Relaxed structures: GeSi2N4

The amount of C in GeSi2N4 was varied, by putting it in place of one N atom (site 3 of 8) in cells of 28 and 14 atoms. In each cell the atoms and the lattice relaxed.

C substituting for N (site 3 of 8) in GeSi2N4 (Pm), 6.25% C, spin-polarized, relaxed in PBE (VASP):
28
Lattice="6.0091 0 0 0 3.9191 6.8183 -3.0046 -7.8337 -0.0359" pbc="T T T"
N 1.513 -2.464 0.183
N 4.497 -2.464 0.183
Si 0 -2.531 1.145
Si 3.005 -2.451 1.177
Ge 0 -5.576 1.578
Ge 3.005 -5.555 1.6
N -1.5 -6.479 2.053
N 1.5 -6.479 2.053
N 0 -3.878 2.264
N 3.005 -3.834 2.265
C 0 -1.078 2.264
N 3.005 -1.04 2.25
Si 1.537 -0.228 2.789
Si 4.472 -0.228 2.789
Si 0 -3.716 4.003
Si 3.005 -3.712 4.007
N -1.5 -2.924 4.477
N 1.5 -2.924 4.477
N 1.53 0.074 4.506
N 4.479 0.074 4.506
N 0 2.509 4.78
N 3.005 2.52 4.788
Si 1.509 1.666 5.24
Si 4.5 1.666 5.24
Ge -1.507 -1.423 5.578
Ge 1.507 -1.423 5.578
N 3.005 -1.479 6.597
N 0 -1.429 6.584

C substituting for N (site 3 of 8) in GeSi2N4 (Pm), 12.5% C, spin-polarized, relaxed in PBE (VASP):
14
Lattice="3.0248 0 0 0 -3.9621 -6.8752 0 7.8452 0.0791" pbc="T T T"
N 1.512 1.401 -6.639
Si 0 1.393 -5.66
Ge 0 -1.677 -5.232
N 1.512 -2.564 -4.741
N 0 0.031 -4.552
C 0 2.849 -4.532
Si 1.512 3.694 -3.959
Si 0 0.188 -2.81
N 1.512 0.989 -2.341
N 1.512 3.987 -2.238
N 0 6.433 -1.973
Si 1.512 5.582 -1.518
Ge 1.512 2.47 -1.193
N 0 2.406 -0.184
